Relaxed structures: LiZnAs

In LiZnAs, a fraction x of the As atoms was replaced by P. Every composition used one cell of 12 atoms with 4 of these sites, and the atoms and the lattice relaxed.

LiZnAs (Cmc21), relaxed in HSE06 (our DFT code):
{"group": "Cmc2_1", "cell": {"a": 4.158, "b": 7.198, "c": 6.748}, "sites": [["As", "4a", 0, 0.3332, 0.6747], ["Li", "4a", 0, 0.0002, 0.007], ["Zn", "4a", 0, 0.3333, 0.2922]]}

LiZnAs (Cmc21), relaxed in PBEsol (our DFT code):
{"group": "Cmc2_1", "cell": {"a": 4.122, "b": 7.125, "c": 6.65}, "sites": [["As", "4a", 0, 0.333, 0.6799], ["Li", "4a", 0, 0.0008, 0.9989], ["Zn", "4a", 0, 0.3334, 0.2951]]}

LiZnAs (Cmc21), relaxed in r2SCAN (our DFT code):
{"group": "Cmc2_1", "cell": {"a": 4.138, "b": 7.158, "c": 6.72}, "sites": [["As", "4a", 0, 0.3331, 0.6761], ["Li", "4a", 0, 0.0005, 0.0044], ["Zn", "4a", 0, 0.3334, 0.2934]]}

LiZnAs (Cmc21), relaxed in vdW-DF2 (VASP):
{"group": "Cmc2_1", "cell": {"a": 4.314, "b": 7.461, "c": 7.16}, "sites": [["As", "4a", 0, 0.3332, 0.658], ["Li", "4a", 0, 0.0006, 0.0278], ["Zn", "4a", 0, 0.3336, 0.2882]]}

LiZnAs (Cmc21), relaxed in r2SCAN+D3(BJ)-ATM (our DFT code):
{"group": "Cmc2_1", "cell": {"a": 4.115, "b": 7.119, "c": 6.671}, "sites": [["As", "4a", 0, 0.1669, 0.1772], ["Li", "4a", 0, 0.4995, 0.5027], ["Zn", "4a", 0, 0.1666, 0.794]]}

Li4Zn4As3P (Cm), relaxed in PBEsol (our DFT code):
{"group": "Cm", "cell": {"a": 14.963, "b": 4.085, "c": 7.064, "beta": 118.16}, "sites": [["As", "2a", 0.1588, 0, 0.4918], ["As", "2a", 0.1623, 0.5, 0.9953], ["As", "2a", 0.4091, 0.5, 0.5762], ["Li", "2a", 0.0003, 0.5, 0.4983], ["Li", "2a", 0.2458, 0.5, 0.7416], ["Li", "2a", 0.2547, 0, 0.2575], ["Li", "2a", 0.4976, 0.5, 0.0006], ["P", "2a", 0.4121, 0, 0.0791], ["Zn", "2a", 0.0995, 0.5, 0.2638], ["Zn", "2a", 0.1021, 0, 0.7707], ["Zn", "2a", 0.3538, 0, 0.6968], ["Zn", "2a", 0.3561, 0.5, 0.1806]]}

Li4Zn4As3P (Cm), relaxed in r2SCAN (our DFT code):
{"group": "Cm", "cell": {"a": 15.105, "b": 4.102, "c": 7.099, "beta": 118.03}, "sites": [["As", "2a", 0.1605, 0, 0.4937], ["As", "2a", 0.164, 0.5, 0.997], ["As", "2a", 0.4111, 0.5, 0.5782], ["Li", "2a", 0.2432, 0.5, 0.7392], ["Li", "2a", 0.2519, 0, 0.2552], ["Li", "2a", 0.4954, 0.5, 0.9983], ["Li", "2a", 0.4978, 0, 0.4952], ["P", "2a", 0.4139, 0, 0.0805], ["Zn", "2a", 0.1003, 0.5, 0.2646], ["Zn", "2a", 0.1029, 0, 0.7716], ["Zn", "2a", 0.3546, 0, 0.697], ["Zn", "2a", 0.3566, 0.5, 0.1815]]}

Li4Zn4As3P (Cm), relaxed in vdW-DF2 (VASP):
{"group": "Cm", "cell": {"a": 15.979, "b": 4.266, "c": 7.385, "beta": 117.47}, "sites": [["As", "2a", 0.169, 0, 0.8355], ["As", "2a", 0.173, 0.5, 0.3401], ["As", "2a", 0.4202, 0.5, 0.2526], ["Li", "2a", 0.2322, 0.5, 0.736], ["Li", "2a", 0.2404, 0, 0.2367], ["Li", "2a", 0.4839, 0.5, 0.9777], ["Li", "2a", 0.4857, 0, 0.4919], ["P", "2a", 0.4234, 0, 0.7577], ["Zn", "2a", 0.1029, 0.5, 0.9393], ["Zn", "2a", 0.1055, 0, 0.4364], ["Zn", "2a", 0.3571, 0, 0.0144], ["Zn", "2a", 0.3589, 0.5, 0.5337]]}

Li4Zn4As3P (Cm), relaxed in r2SCAN+D3(BJ)-ATM (our DFT code):
{"group": "Cm", "cell": {"a": 15.001, "b": 4.08, "c": 7.06, "beta": 118.06}, "sites": [["As", "2a", 0.0895, 0, 0.4224], ["As", "2a", 0.3365, 0, 0.0035], ["As", "2a", 0.3399, 0.5, 0.5068], ["Li", "2a", 0.0014, 0.5, 0.5037], ["Li", "2a", 0.0039, 0, 0.001], ["Li", "2a", 0.2472, 0.5, 0.7441], ["Li", "2a", 0.2559, 0, 0.2598], ["P", "2a", 0.0868, 0.5, 0.92], ["Zn", "2a", 0.1436, 0, 0.8187], ["Zn", "2a", 0.1457, 0.5, 0.3032], ["Zn", "2a", 0.3973, 0.5, 0.2288], ["Zn", "2a", 0.4001, 0, 0.7356]]}

Li2Zn2AsP (Cm), relaxed in PBEsol (our DFT code):
{"group": "Cm", "cell": {"a": 14.839, "b": 4.047, "c": 7.004, "beta": 118.16}, "sites": [["As", "2a", 0.1578, 0, 0.8248], ["As", "2a", 0.4114, 0.5, 0.2443], ["Li", "2a", 0.0041, 0.5, 0.51], ["Li", "2a", 0.2459, 0.5, 0.7466], ["Li", "2a", 0.2518, 0, 0.2516], ["Li", "2a", 0.4927, 0.5, 0.9858], ["P", "2a", 0.1643, 0.5, 0.3316], ["P", "2a", 0.4108, 0, 0.744], ["Zn", "2a", 0.101, 0.5, 0.9462], ["Zn", "2a", 0.1059, 0, 0.4283], ["Zn", "2a", 0.3532, 0.5, 0.5263], ["Zn", "2a", 0.3533, 0, 0.0126]]}

Li2Zn2AsP (Cm), relaxed in vdW-DF2 (VASP):
{"group": "Cm", "cell": {"a": 15.816, "b": 4.216, "c": 7.309, "beta": 117.5}, "sites": [["As", "2a", 0.1681, 0, 0.5012], ["As", "2a", 0.4222, 0.5, 0.5898], ["Li", "2a", 0.2319, 0.5, 0.7354], ["Li", "2a", 0.2384, 0, 0.2365], ["Li", "2a", 0.4803, 0.5, 0.9891], ["Li", "2a", 0.4898, 0, 0.4791], ["P", "2a", 0.1751, 0.5, 0.0092], ["P", "2a", 0.4212, 0, 0.0861], ["Zn", "2a", 0.1042, 0.5, 0.2593], ["Zn", "2a", 0.1086, 0, 0.7866], ["Zn", "2a", 0.3561, 0.5, 0.1841], ["Zn", "2a", 0.3564, 0, 0.696]]}

Li2Zn2AsP (Cm), relaxed in r2SCAN+D3(BJ)-ATM (our DFT code):
{"group": "Cm", "cell": {"a": 14.879, "b": 4.043, "c": 7.002, "beta": 118.07}, "sites": [["As", "2a", 0.1592, 0, 0.8261], ["As", "2a", 0.4126, 0.5, 0.2455], ["Li", "2a", 0.0024, 0.5, 0.5085], ["Li", "2a", 0.2443, 0.5, 0.7448], ["Li", "2a", 0.2503, 0, 0.2498], ["Li", "2a", 0.4915, 0.5, 0.985], ["P", "2a", 0.1652, 0.5, 0.3323], ["P", "2a", 0.4118, 0, 0.7454], ["Zn", "2a", 0.1014, 0.5, 0.946], ["Zn", "2a", 0.1062, 0, 0.429], ["Zn", "2a", 0.3535, 0.5, 0.5263], ["Zn", "2a", 0.3537, 0, 0.0135]]}

Li4Zn4AsP3 (Cm), relaxed in PBEsol (our DFT code):
{"group": "Cm", "cell": {"a": 14.711, "b": 4.012, "c": 6.942, "beta": 118.14}, "sites": [["As", "2a", 0.16, 0, 0.8269], ["Li", "2a", 0.0013, 0.5, 0.5042], ["Li", "2a", 0.2472, 0, 0.2508], ["Li", "2a", 0.2502, 0.5, 0.7473], ["Li", "2a", 0.4928, 0.5, 0.9891], ["P", "2a", 0.1628, 0.5, 0.3297], ["P", "2a", 0.4098, 0, 0.7432], ["P", "2a", 0.4133, 0.5, 0.246], ["Zn", "2a", 0.1004, 0.5, 0.9431], ["Zn", "2a", 0.1029, 0, 0.4275], ["Zn", "2a", 0.3546, 0.5, 0.5187], ["Zn", "2a", 0.3569, 0, 0.0258]]}

Li4Zn4AsP3 (Cm), relaxed in r2SCAN (our DFT code):
{"group": "Cm", "cell": {"a": 14.855, "b": 4.031, "c": 6.979, "beta": 118.02}, "sites": [["As", "2a", 0.1616, 0, 0.8286], ["Li", "2a", 0.2451, 0, 0.2487], ["Li", "2a", 0.2478, 0.5, 0.7446], ["Li", "2a", 0.4909, 0.5, 0.9873], ["Li", "2a", 0.4994, 0, 0.5026], ["P", "2a", 0.1641, 0.5, 0.3308], ["P", "2a", 0.4114, 0, 0.7449], ["P", "2a", 0.4148, 0.5, 0.2476], ["Zn", "2a", 0.1012, 0.5, 0.9434], ["Zn", "2a", 0.1034, 0, 0.4284], ["Zn", "2a", 0.355, 0.5, 0.5192], ["Zn", "2a", 0.3574, 0, 0.0262]]}

Li4Zn4AsP3 (Cm), relaxed in vdW-DF2 (VASP):
{"group": "Cm", "cell": {"a": 15.65, "b": 4.173, "c": 7.228, "beta": 117.46}, "sites": [["As", "2a", 0.1703, 0, 0.503], ["Li", "2a", 0.2343, 0, 0.2284], ["Li", "2a", 0.236, 0.5, 0.7425], ["Li", "2a", 0.4797, 0.5, 0.9829], ["Li", "2a", 0.4877, 0, 0.4839], ["P", "2a", 0.1731, 0.5, 0.0075], ["P", "2a", 0.4205, 0, 0.0866], ["P", "2a", 0.4244, 0.5, 0.5916], ["Zn", "2a", 0.1035, 0.5, 0.2612], ["Zn", "2a", 0.1057, 0, 0.7806], ["Zn", "2a", 0.3573, 0.5, 0.1938], ["Zn", "2a", 0.3597, 0, 0.6902]]}

Li4Zn4AsP3 (Cm), relaxed in r2SCAN+D3(BJ)-ATM (our DFT code):
{"group": "Cm", "cell": {"a": 14.754, "b": 4.01, "c": 6.941, "beta": 118.06}, "sites": [["As", "2a", 0.1611, 0, 0.828], ["Li", "2a", 0.0001, 0.5, 0.5032], ["Li", "2a", 0.246, 0, 0.2494], ["Li", "2a", 0.2486, 0.5, 0.7456], ["Li", "2a", 0.4917, 0.5, 0.9881], ["P", "2a", 0.1636, 0.5, 0.3304], ["P", "2a", 0.4109, 0, 0.7443], ["P", "2a", 0.4142, 0.5, 0.247], ["Zn", "2a", 0.1009, 0.5, 0.9432], ["Zn", "2a", 0.1032, 0, 0.4281], ["Zn", "2a", 0.3548, 0.5, 0.519], ["Zn", "2a", 0.3572, 0, 0.0259]]}

LiZnP (Cmc21), relaxed in HSE06 (our DFT code):
{"group": "Cmc2_1", "cell": {"a": 4.015, "b": 6.953, "c": 6.537}, "sites": [["Li", "4a", 0, 0.0001, 0.0131], ["P", "4a", 0, 0.3333, 0.6713], ["Zn", "4a", 0, 0.3333, 0.2895]]}

LiZnP (Cmc21), relaxed in PBEsol (our DFT code):
{"group": "Cmc2_1", "cell": {"a": 3.977, "b": 6.88, "c": 6.429}, "sites": [["Li", "4a", 0, 0.0004, 0.0054], ["P", "4a", 0, 0.3332, 0.6767], ["Zn", "4a", 0, 0.3334, 0.2918]]}

LiZnP (Cmc21), relaxed in r2SCAN (our DFT code):
{"group": "Cmc2_1", "cell": {"a": 3.997, "b": 6.917, "c": 6.501}, "sites": [["Li", "4a", 0, 0.4997, 0.5095], ["P", "4a", 0, 0.1668, 0.1735], ["Zn", "4a", 0, 0.1666, 0.7909]]}

LiZnP (Cmc21), relaxed in vdW-DF2 (VASP):
{"group": "Cmc2_1", "cell": {"a": 4.129, "b": 7.145, "c": 6.871}, "sites": [["Li", "4a", 0, 0.0004, 0.0321], ["P", "4a", 0, 0.3332, 0.6555], ["Zn", "4a", 0, 0.3336, 0.2864]]}

LiZnP (Cmc21), relaxed in r2SCAN+D3(BJ)-ATM (our DFT code):
{"group": "Cmc2_1", "cell": {"a": 3.976, "b": 6.881, "c": 6.455}, "sites": [["Li", "4a", 0, 0.0003, 0.0079], ["P", "4a", 0, 0.3332, 0.6747], ["Zn", "4a", 0, 0.3334, 0.2914]]}
